Relaxed structures: HfPd4In3

Films of HfPd4In3 with (100) faces were cut to different thicknesses. Each has the bulk's composition, and bare surfaces. Indices refer to the conventional cell of the ordered crystal (I4/mmm). On the cubic axes of the simpler crystal in which In and Hf aren't told apart, (100) is of the type {110}. The in-plane lattice was held at the bulk's, and all atoms relaxed.

The (100) surface of HfPd4In3 (I4/mmm), 4.6 Å film, relaxed in r2SCAN:
16
Lattice="12.928 0 0 0 4.6569 0 0 0 15.3138" pbc="T T F"
In 0 2.328 6.193
In 3.337 2.328 6.324
In 9.591 2.328 6.324
Pd 1.632 0 6.469
Pd 11.296 0 6.469
Pd 4.874 0 6.804
Pd 8.054 0 6.804
Hf 6.464 2.328 6.837
Hf 0 0 8.476
Pd 1.59 2.328 8.51
Pd 11.338 2.328 8.51
Pd 4.832 2.328 8.845
Pd 8.096 2.328 8.845
In 3.127 0 8.99
In 9.801 0 8.99
In 6.464 0 9.121

The (100) surface of HfPd4In3 (I4/mmm), 4.6 Å film, relaxed in PBEsol:
16
Lattice="12.8453 0 0 0 4.6277 0 0 0 15.3138" pbc="T T F"
In 0 2.314 6.216
In 3.309 2.314 6.319
In 9.537 2.314 6.319
Pd 1.634 0 6.499
Pd 11.211 0 6.499
Pd 4.832 0 6.799
Pd 8.013 0 6.799
Hf 6.423 2.314 6.818
Hf 0 0 8.496
Pd 1.59 2.314 8.515
Pd 11.255 2.314 8.515
Pd 4.789 2.314 8.815
Pd 8.057 2.314 8.815
In 3.114 0 8.995
In 9.731 0 8.995
In 6.423 0 9.098

The (100) surface of HfPd4In3 (I4/mmm), 6.9 Å film, relaxed in r2SCAN:
24
Lattice="12.928 0 0 0 4.6569 0 0 0 17.6276" pbc="T T F"
In 3.253 2.328 6.28
In 9.675 2.328 6.28
In 0 2.328 6.49
Hf 6.464 2.328 6.549
Pd 4.902 0 6.566
Pd 8.026 0 6.566
Pd 1.604 0 6.661
Pd 11.324 0 6.661
Hf 0 0 8.814
In 3.28 0 8.814
In 6.464 0 8.814
In 9.648 0 8.814
Pd 1.701 2.328 8.814
Pd 4.94 2.328 8.814
Pd 7.988 2.328 8.814
Pd 11.227 2.328 8.814
Pd 1.604 0 10.967
Pd 11.324 0 10.967
Pd 4.902 0 11.062
Pd 8.026 0 11.062
In 0 2.328 11.138
Hf 6.464 2.328 11.078
In 3.253 2.328 11.348
In 9.675 2.328 11.348

The (100) surface of HfPd4In3 (I4/mmm), 6.9 Å film, relaxed in PBEsol:
24
Lattice="12.8453 0 0 0 4.6277 0 0 0 17.6276" pbc="T T F"
In 3.238 2.314 6.294
In 9.607 2.314 6.294
In 0 2.314 6.513
Pd 4.866 0 6.576
Pd 7.98 0 6.576
Hf 6.423 2.314 6.553
Pd 1.602 0 6.672
Pd 11.244 0 6.672
Hf 0 0 8.814
In 3.263 0 8.814
In 6.423 0 8.814
In 9.582 0 8.814
Pd 1.702 2.314 8.814
Pd 4.909 2.314 8.814
Pd 7.936 2.314 8.814
Pd 11.144 2.314 8.814
Pd 1.602 0 10.955
Pd 11.244 0 10.955
Pd 4.866 0 11.052
Pd 7.98 0 11.052
In 0 2.314 11.115
Hf 6.423 2.314 11.075
In 3.238 2.314 11.333
In 9.607 2.314 11.333

The (100) surface of HfPd4In3 (I4/mmm), 9.3 Å film, relaxed in r2SCAN:
32
Lattice="12.928 0 0 0 4.6569 0 0 0 19.9414" pbc="T T F"
In 3.293 2.328 6.266
In 9.635 2.328 6.266
In 0 2.328 6.359
Pd 1.619 0 6.58
Pd 4.922 0 6.629
Pd 8.006 0 6.629
Pd 11.309 0 6.58
Hf 6.464 2.328 6.615
Hf 0 0 8.68
Pd 1.632 2.328 8.715
Pd 11.296 2.328 8.715
In 3.262 0 8.807
In 9.666 0 8.807
In 6.464 0 8.929
Pd 4.908 2.328 8.869
Pd 8.02 2.328 8.869
In 0 2.328 11.013
Pd 1.556 0 11.073
Pd 11.372 0 11.073
In 3.202 2.328 11.134
In 9.726 2.328 11.134
Pd 4.832 0 11.227
Pd 8.096 0 11.227
Hf 6.464 2.328 11.261
Hf 0 0 13.326
Pd 1.542 2.328 13.312
Pd 11.386 2.328 13.312
Pd 4.845 2.328 13.361
Pd 8.083 2.328 13.361
In 6.464 0 13.583
In 3.171 0 13.675
In 9.757 0 13.675

The (100) surface of HfPd4In3 (I4/mmm), 9.3 Å film, relaxed in PBEsol:
32
Lattice="12.8453 0 0 0 4.6277 0 0 0 19.9414" pbc="T T F"
In 3.273 2.314 6.289
In 9.572 2.314 6.289
In 0 2.314 6.379
Pd 1.614 0 6.603
Pd 11.231 0 6.603
Hf 6.423 2.314 6.623
Pd 4.886 0 6.655
Pd 7.96 0 6.655
Hf 0 0 8.695
Pd 1.63 2.314 8.716
Pd 11.216 2.314 8.716
In 3.236 0 8.823
In 9.609 0 8.823
In 6.423 0 8.944
Pd 4.873 2.314 8.857
Pd 7.972 2.314 8.857
In 0 2.314 10.998
Pd 1.55 0 11.084
Pd 11.296 0 11.084
In 3.186 2.314 11.118
In 9.659 2.314 11.118
Pd 4.793 0 11.226
Pd 8.052 0 11.226
Hf 6.423 2.314 11.247
Hf 0 0 13.319
Pd 1.537 2.314 13.287
Pd 4.809 2.314 13.338
Pd 8.037 2.314 13.338
Pd 11.308 2.314 13.287
In 6.423 0 13.563
In 3.15 0 13.652
In 9.696 0 13.652

The (100) surface of HfPd4In3 (I4/mmm), 11.6 Å film, relaxed in r2SCAN:
40
Lattice="12.928 0 0 0 4.6569 0 0 0 22.2552" pbc="T T F"
In 3.272 2.328 6.258
In 9.656 2.328 6.258
In 0 2.328 6.384
Pd 1.605 0 6.605
Pd 4.904 0 6.597
Pd 8.024 0 6.597
Pd 11.323 0 6.605
Hf 6.464 2.328 6.574
Hf 0 0 8.738
In 3.24 0 8.797
In 6.464 0 8.838
In 9.688 0 8.797
Pd 1.601 2.328 8.764
Pd 4.89 2.328 8.824
Pd 8.037 2.328 8.824
Pd 11.327 2.328 8.764
Pd 1.571 0 11.128
Pd 4.867 0 11.128
Pd 8.061 0 11.128
Pd 11.357 0 11.128
In 0 2.328 11.128
In 3.186 2.328 11.128
Hf 6.464 2.328 11.128
In 9.742 2.328 11.128
In 6.464 0 13.417
Pd 4.89 2.328 13.431
Pd 8.037 2.328 13.431
Hf 0 0 13.518
In 3.24 0 13.458
In 9.688 0 13.458
Pd 1.601 2.328 13.491
Pd 11.327 2.328 13.491
Pd 1.605 0 15.65
Pd 11.323 0 15.65
Pd 4.904 0 15.658
Pd 8.024 0 15.658
Hf 6.464 2.328 15.681
In 0 2.328 15.871
In 3.272 2.328 15.997
In 9.656 2.328 15.997

The (100) surface of HfPd4In3 (I4/mmm), 11.6 Å film, relaxed in PBEsol:
40
Lattice="12.8453 0 0 0 4.6277 0 0 0 22.2552" pbc="T T F"
In 3.252 2.314 6.289
In 9.593 2.314 6.289
In 0 2.314 6.417
Pd 1.601 0 6.631
Pd 4.862 0 6.63
Pd 7.983 0 6.63
Pd 11.244 0 6.631
Hf 6.423 2.314 6.593
Hf 0 0 8.755
In 3.215 0 8.82
In 9.63 0 8.82
Pd 1.598 2.314 8.777
Pd 4.856 2.314 8.825
Pd 7.99 2.314 8.825
Pd 11.248 2.314 8.777
In 6.423 0 8.854
Pd 1.563 0 11.128
Pd 4.834 0 11.128
Pd 8.011 0 11.128
Pd 11.282 0 11.128
In 0 2.314 11.128
In 3.175 2.314 11.128
Hf 6.423 2.314 11.128
In 9.671 2.314 11.128
In 3.215 0 13.436
In 6.423 0 13.401
In 9.63 0 13.436
Pd 4.856 2.314 13.43
Pd 7.99 2.314 13.43
Hf 0 0 13.501
Pd 1.598 2.314 13.479
Pd 11.248 2.314 13.479
Pd 1.601 0 15.624
Pd 4.862 0 15.626
Pd 7.983 0 15.626
Pd 11.244 0 15.624
Hf 6.423 2.314 15.663
In 0 2.314 15.839
In 3.252 2.314 15.966
In 9.593 2.314 15.966
